Li4MgGeO4 (C2/m)

This crystal was derived from Li4HgGeO4 (C2/m; itself made from Na2HgO2 by substitution) by replacing Hg by Mg.

PBEsol: plane-wave DFT (VASP), gave the structure
MACE-MPA-0: machine-learned potential, relaxed for itself

Computing times, on virtual CPUs of a shared server
Method | k-points | One run
PBEsol (VASP) | 11×6×11 | 3.1 min on 2 CPUs
MACE-MPA-0 | n/a | under 1 s on 1 CPU
One run is the wall time to compute the 10-atom cell from scratch, at fixed geometry with those k-points, plus any analysis of its bands, orbitals and charges, which differs between methods.

The cell's proportions changed by 62% as it relaxed. A machine-learned potential finds that this structure, once disturbed, distorts and gains at least 160 meV per atom.

Method | Band gap (eV) | Formation energy (eV/atom) | Volume per atom (Å³)
PBEsol | 0.40 | −1.723 | 9.29
MACE-MPA-0 | n/a | −1.675 | 9.92

In PBEsol the gap is indirect; the valence edge is mainly O p; the conduction edge is mainly Ge s and O p.

At 0 K, MACE-MPA-0 finds it unstable, with imaginary vibration at the zone centre (down to 212i cm⁻¹).

The crystal is monoclinic (C2/m). Its primitive cell in extended XYZ format, in Å:
10
Lattice="0 3.0233 0 -2.6497 0 4.9349 6.8003 -1.5116 -1.0627" pbc="T T T"
Li 2.429 0 2.868
Li 0.551 1.512 3.468
Li 3.6 0 0.405
Li 1.721 1.512 1.004
O 0.63 0 1.986
O 4.838 1.512 -0.481
O -0.688 0 4.354
O 3.52 1.512 1.886
Ge 0 0 0
Mg -1.325 0 2.467